Relaxed structures: Ta3W2C5

Biaxial strain was applied to Ta3W2C5 in the (0001) plane. Positive strain is tensile. Indices refer to the conventional cell of the ordered crystal (R-3m). On the cubic axes of the simpler crystal in which Ta and W aren't told apart, (0001) is of the type {111}. The atoms and the rest of the lattice relaxed, so that the only stress is the imposed one.

Ta3W2C5 (R-3m), -1.5% biaxial strain in the (0001) plane, relaxed in r2SCAN (VASP):
{"group": "R-3m", "cell": {"a": 3.084, "c": 38.813}, "sites": [["C", "3a", 0, 0, 0], ["C", "6c", 0, 0, 0.2007], ["C", "6c", 0, 0, 0.3986], ["Ta", "3b", 0, 0, 0.5], ["Ta", "6c", 0, 0, 0.0989], ["W", "6c", 0, 0, 0.2995]]}

Ta3W2C5 (R-3m), -1.5% biaxial strain in the (0001) plane, relaxed in PBEsol (VASP):
{"group": "R-3m", "cell": {"a": 3.067, "c": 38.635}, "sites": [["C", "3a", 0, 0, 0], ["C", "6c", 0, 0, 0.2007], ["C", "6c", 0, 0, 0.3985], ["Ta", "3b", 0, 0, 0.5], ["Ta", "6c", 0, 0, 0.099], ["W", "6c", 0, 0, 0.2997]]}

Ta3W2C5 (R-3m), +1.5% biaxial strain in the (0001) plane, relaxed in r2SCAN (VASP):
{"group": "R-3m", "cell": {"a": 3.177, "c": 37.944}, "sites": [["C", "3a", 0, 0, 0], ["C", "6c", 0, 0, 0.2008], ["C", "6c", 0, 0, 0.3982], ["Ta", "3b", 0, 0, 0.5], ["Ta", "6c", 0, 0, 0.0986], ["W", "6c", 0, 0, 0.2995]]}

Ta3W2C5 (R-3m), +1.5% biaxial strain in the (0001) plane, relaxed in PBEsol (VASP):
{"group": "R-3m", "cell": {"a": 3.161, "c": 37.712}, "sites": [["C", "3a", 0, 0, 0], ["C", "6c", 0, 0, 0.2008], ["C", "6c", 0, 0, 0.3982], ["Ta", "3b", 0, 0, 0.5], ["Ta", "6c", 0, 0, 0.0987], ["W", "6c", 0, 0, 0.2997]]}

Ta3W2C5 (R-3m), +3% biaxial strain in the (0001) plane, relaxed in r2SCAN (VASP):
{"group": "R-3m", "cell": {"a": 3.224, "c": 37.516}, "sites": [["C", "3a", 0, 0, 0], ["C", "6c", 0, 0, 0.2008], ["C", "6c", 0, 0, 0.3981], ["Ta", "3b", 0, 0, 0.5], ["Ta", "6c", 0, 0, 0.0985], ["W", "6c", 0, 0, 0.2996]]}

Ta3W2C5 (R-3m), +3% biaxial strain in the (0001) plane, relaxed in PBEsol (VASP):
{"group": "R-3m", "cell": {"a": 3.207, "c": 37.239}, "sites": [["C", "3a", 0, 0, 0], ["C", "6c", 0, 0, 0.2008], ["C", "6c", 0, 0, 0.3979], ["Ta", "3b", 0, 0, 0.5], ["Ta", "6c", 0, 0, 0.0986], ["W", "6c", 0, 0, 0.3]]}

Ta3W2C5 (R-3m), +3% biaxial strain in the (0001) plane, other dimensions held, relaxed in r2SCAN (VASP):
{"group": "R-3m", "cell": {"a": 3.224, "c": 38.372}, "sites": [["C", "3a", 0, 0, 0], ["C", "6c", 0, 0, 0.2008], ["C", "6c", 0, 0, 0.3982], ["Ta", "3b", 0, 0, 0.5], ["Ta", "6c", 0, 0, 0.0985], ["W", "6c", 0, 0, 0.2993]]}

Ta3W2C5 (R-3m), +3% biaxial strain in the (0001) plane, other dimensions held, relaxed in PBEsol (VASP):
{"group": "R-3m", "cell": {"a": 3.207, "c": 38.165}, "sites": [["C", "3a", 0, 0, 0], ["C", "6c", 0, 0, 0.2008], ["C", "6c", 0, 0, 0.3981], ["Ta", "3b", 0, 0, 0.5], ["Ta", "6c", 0, 0, 0.0986], ["W", "6c", 0, 0, 0.2996]]}
